Computed properties of TaSnS4 (P-3m1)

TaSnS4 was modelled from VSnS4 (P-3m1; itself made from SnS2 by substitution) by replacing V by Ta.

Method
VASP relaxed the cell in PBE+D3(BJ), with PBE PAW potentials (S, Sn_d, Ta_pv), a 500 eV cutoff, Gaussian smearing of 0.1 eV.

Computing times, on virtual CPUs of a shared server
Method | k-points | One run
PBE+D3(BJ) (VASP) | 13×13×4 | 1.8 min on 1 CPU
r2SCAN (VASP) | 13×13×4 | 3.6 min on 2 CPUs
One run is the wall time to compute the 6-atom cell from scratch, at fixed geometry with those k-points, plus any analysis of its bands, orbitals and charges, which differs between methods.

The density of states is a broadened average over interpolated bands, and can be 20% or more from the value at the Fermi level itself. The formation energy's elemental references include the S8 molecule.

Structure
The crystal is trigonal (P-3m1). Its primitive cell in extended XYZ format, in Å:
6
Lattice="3.0331 1.7512 0 -3.0331 1.7512 0 0 0 11.554" pbc="T T T"
S -1.011 1.751 1.466
S 1.011 1.751 4.241
S -1.011 1.751 7.313
S 1.011 1.751 10.088
Ta 0 0 0
Sn 0 0 5.777

Properties
Method | Formation energy (eV/atom) | Volume per atom (Å³) | Density of states at E_F (states/eV per atom)
PBE+D3(BJ) | −0.790 | 20.46 | 0.31

It has no band gap in PBE+D3(BJ), and the states at the Fermi level are mainly Ta d.